Crystal record: Mg2Ga3AlO8 (Cm)

The starting structure is that of MgGa2O4 (R3m), with 1/4 of the Ga replaced by Al in one ordered arrangement.

VASP relaxed the cell in PBE, with PBE PAW potentials (O, Mg, Al, Ga_d), a 520 eV cutoff, Gaussian smearing of 0.02 eV. A copy was also relaxed with the machine-learned potential SevenNet-0.

Computing times, on virtual CPUs of a shared server
Method | k-points | One run
PBE (VASP) | 5×5×5 | 2.6 min on 2 CPUs
TPSS (VASP) | 5×5×5 | 5.8 min on 4 CPUs
r2SCAN0 (VASP) | 3×3×3 | 8 min on 12 CPUs
SevenNet-0 | n/a | under 1 s on 1 CPU
One run is the wall time to compute the 14-atom cell from scratch, at fixed geometry with those k-points, plus any analysis of its bands, orbitals and charges, which differs between methods.

The crystal is monoclinic (Cm). Its primitive cell in extended XYZ format, in Å:
14
Lattice="-5.11 -2.9587 0.0127 -5.11 2.9587 0.0127 3.4081 0 -4.8323" pbc="T T T"
O -2.426 1.34 -3.637
O -1.641 0 -1.359
O -2.426 -1.34 -3.637
O -0.132 0 -3.629
O -6.718 0 -1.169
O -4.351 1.369 -1.17
O -5.151 0 -3.479
O -4.351 -1.369 -1.17
Mg 1.757 0 -4.245
Mg -3.381 0 -2.413
Al -1.704 0 -4.763
Ga -0.879 1.443 -2.428
Ga -0.879 -1.443 -2.428
Ga -8.587 0 -0.549

Al has 6 O at 1.89 to 2.03 Å.

Formation energy (eV/atom): PBE gives −2.330, SevenNet-0 gives −2.360
Bulk modulus (GPa): SevenNet-0 gives 164

At 0 K, SevenNet-0 finds no imaginary vibration at the zone centre.